Hexagonal ErSH from first principles

This crystal was derived from HoSeH (P-6m2) by replacing Se by S, then replacing Ho by Er.

Method
We optimised the atoms and lattice with plane-wave PBEsol in VASP, keeping the symmetry. We then ran PBEsol+SOC (VASP) on the result. For comparison we relaxed it with the machine-learned potential SevenNet-l3i5.

Computing times, on virtual CPUs of a shared Intel Xeon server
Method | k-points | One run
PBEsol (VASP) | 12×12×10 | 2.3 min on 2 CPUs
PBEsol+SOC (VASP) | 12×12×10 | 26 min on 2 CPUs
v2-sregTM (VASP) | 12×12×10 | 14 min on 1 CPU
r2SCAN (VASP) | 12×12×10 | 6.4 min on 4 CPUs
HSE06 (VASP) | 12×12×10 | 25 min on 16 CPUs
SevenNet-l3i5 | n/a | under 1 s on 1 CPU
One run is the wall time to compute the 3-atom cell from scratch, at fixed geometry with those k-points, plus any analysis of its bands, orbitals and charges, which differs between methods. HSE06 (VASP) takes its exact exchange from every second k-point along each axis.

The formation energy's elemental references include the S8 molecule. PBEsol: Without U the 4f levels lie too near the Fermi level. PBEsol+SOC: Without U the 4f levels lie too near the Fermi level; the spins' axis needn't be the easy one; such a functional's orbital moments tend to be too small, by 30 to 50% in metallic Fe and Co and several times over in CoO; the orbital moments and any gap depend on which of an open shell's states the run finds, which needn't be the lowest. Bulk ErSH was computed with parallel spins. At its relaxed geometry under PBEsol, the lower of two antiparallel starts ends within 15 meV per magnetic atom, so the true order is left open.

Structure
The crystal is hexagonal (P-6m2). Its primitive cell in extended XYZ format, in Å:
3
Lattice="3.6676 0 0 -1.8338 3.1762 0 0 0 3.6407" pbc="T T T"
H 0 2.117 0
S 1.834 1.059 1.82
Er 0 0 0

Stability
At 0 K, SevenNet-l3i5 finds no imaginary vibration in a supercell of 24 atoms.

Properties
Property | PBEsol | PBEsol+SOC | SevenNet-l3i5
Formation energy (eV/atom) | −1.479 | n/a | −1.536
Spin moment per atom (μB) | 0.97 | 0.92 | n/a
Volume per atom (Å³) | 14.14 | n/a | 14.75
Bulk modulus (GPa) | n/a | n/a | 91

It has no band gap in PBEsol, and the states at the Fermi level are mainly Er f.